Relaxed structures: Bi3Te2S

One point defect at a time was put into Bi3Te2S: S-on-Bi antisite (next to 3 S); S interstitial. The perfect cell has 36 atoms. Its lattice was held, and the atoms relaxed.

Bi3Te2S (P-3m1), relaxed in PBE+D3(BJ):
{"group": "P-3m1", "cell": {"a": 4.32, "c": 23.196}, "sites": [["Bi", "2c", 0, 0, 0.1011], ["Bi", "2d", "1/3", "2/3", 0.4626], ["Bi", "2d", "1/3", "2/3", 0.7216], ["S", "2d", "1/3", "2/3", 0.9524], ["Te", "2c", 0, 0, 0.3559], ["Te", "2d", "1/3", "2/3", 0.1906]]}

A neutral S-on-Bi antisite (next to 3 S) in Bi3Te2S (P-3m1), 36-atom cell, spin-polarized, relaxed in PBE+D3(BJ):
36
Lattice="6.4803 -3.7414 0 0 7.4828 0 0 0 23.1958" pbc="T T T"
S 6.441 -1.143 1.01
S 4.209 2.475 1.01
S 2.105 6.267 1.161
Bi 6.416 3.778 2.246
Bi 4.277 0.044 2.316
Bi 2.1 3.755 2.316
Te 2.074 1.263 4.377
Te 6.423 1.312 4.377
Te 4.268 5.018 4.403
Bi 6.422 -1.216 6.431
Bi 4.263 2.528 6.431
Bi 2.121 6.258 6.427
Te 4.261 0.033 8.235
Te 2.101 3.775 8.235
Te 6.419 3.776 8.226
Bi 4.34 4.976 10.747
Bi 6.476 1.235 10.752
Bi 2.168 1.256 10.752
Bi 6.466 -1.248 12.511
Bi 4.313 2.506 12.511
Bi 2.138 6.248 12.478
Te 4.377 -0.056 14.951
Te 2.236 3.719 14.951
Te 0.121 7.412 14.953
Bi 6.459 1.138 16.785
Bi 2.243 1.319 16.785
Bi 4.434 4.922 16.793
Te 0.069 2.428 18.749
Te 4.411 2.466 18.749
Te 2.322 6.141 18.763
Bi 4.234 -0.145 20.813
Bi 2.242 3.887 20.813
S 0.376 7.265 21.126
S 1.936 0.873 21.976
S 0.212 5.368 21.976
S 4.151 5.086 22.115

A neutral S interstitial in Bi3Te2S (P-3m1), 36-atom cell, relaxed in PBE+D3(BJ):
37
Lattice="6.4803 -3.7414 0 0 7.4828 0 0 0 23.1958" pbc="T T T"
S 2.164 -1.084 1.004
S 0 2.659 1.003
S 4.317 2.658 1.004
Bi 0 0.185 2.219
Bi 4.321 0.189 2.236
Bi 2.159 3.931 2.236
Te 0 5.194 4.244
Te 4.338 -2.269 4.269
Te 2.142 1.472 4.269
Bi 2.172 -1.008 6.267
Bi 4.309 2.734 6.267
Bi 0 2.781 6.314
Te 0 0.276 8.018
Te 4.255 0.26 8.067
Te 2.225 4.001 8.067
S 0 3.17 10.253
Bi 0 5.689 10.645
Bi 2.247 0.977 10.975
Bi 4.233 4.718 10.975
Bi 0 2.202 12.663
Bi 4.304 2.251 12.751
Bi 2.177 5.992 12.751
Te 4.314 -0.124 15.096
Te 2.167 3.618 15.096
Te 0 7.39 15.088
Bi 2.159 1.15 16.881
Bi 0 4.862 16.891
Bi 4.322 4.891 16.881
Te 4.316 2.444 18.877
Te 0 2.459 18.883
Te 2.165 6.186 18.877
Bi 4.315 -0.017 20.926
Bi 2.166 3.725 20.926
Bi 0 7.447 20.925
S 4.33 -2.486 22.136
S 2.151 1.255 22.136
S 0 5.005 22.14
